Relaxed structures: SiGe

One point defect at a time was put into SiGe: Ge vacancy; Si-on-Ge antisite; F interstitial. The perfect cell has 32 atoms. Its lattice was held, and the atoms relaxed.

A neutral Si-on-Ge antisite in SiGe (F-43m), 32-atom cell, relaxed in r2SCAN:
{"group": "I-43m", "cell": {"a": 11.09}, "sites": [["Ge", "6b", 0, 0, 0.5], ["Ge", "24g", 0.0001, 0.2495, 0.2495], ["Si", "2a", 0, 0, 0], ["Si", "8c", 0.1233, 0.1233, 0.8767], ["Si", "24g", 0.125, 0.3747, 0.6253]]}

A neutral F interstitial in SiGe (F-43m), 32-atom cell, spin-polarized, relaxed in r2SCAN:
33
Lattice="0 -5.545 7.8419 7.8419 5.545 0 0 5.545 7.8419" pbc="T T T"
Ge 5.871 4.151 0.009
Ge 7.778 6.835 1.901
Si 5.897 2.786 1.974
Ge 1.973 -1.367 3.938
Si 0.019 0.012 3.93
Si 3.934 0.004 3.938
Ge 5.906 4.169 3.943
Si 4.014 5.624 3.951
Ge 1.977 4.667 4.634
Ge 0.008 1.406 5.897
Ge 3.939 1.398 5.901
Ge 7.8 1.468 5.942
Si 5.856 2.828 5.924
Ge 3.96 6.977 5.916
Si 5.907 8.346 5.903
Si 1.978 2.755 6.021
Ge 1.974 -1.362 7.766
Si 3.936 5.544 7.845
Si 7.819 11.041 7.803
Si 0.008 0.011 7.853
Si 3.935 0.011 7.857
Ge 1.971 4.164 7.934
Ge 5.887 4.186 7.871
Si 1.939 -3.025 9.452
Ge 0.015 1.401 9.82
Ge 3.932 1.412 9.814
Si 5.9 2.785 9.81
Ge 3.974 6.903 9.802
Si 1.969 2.78 9.864
F 1.712 -2.103 10.809
Ge 5.901 4.17 11.783
Si 7.768 5.665 11.835
Si 1.97 2.777 13.697
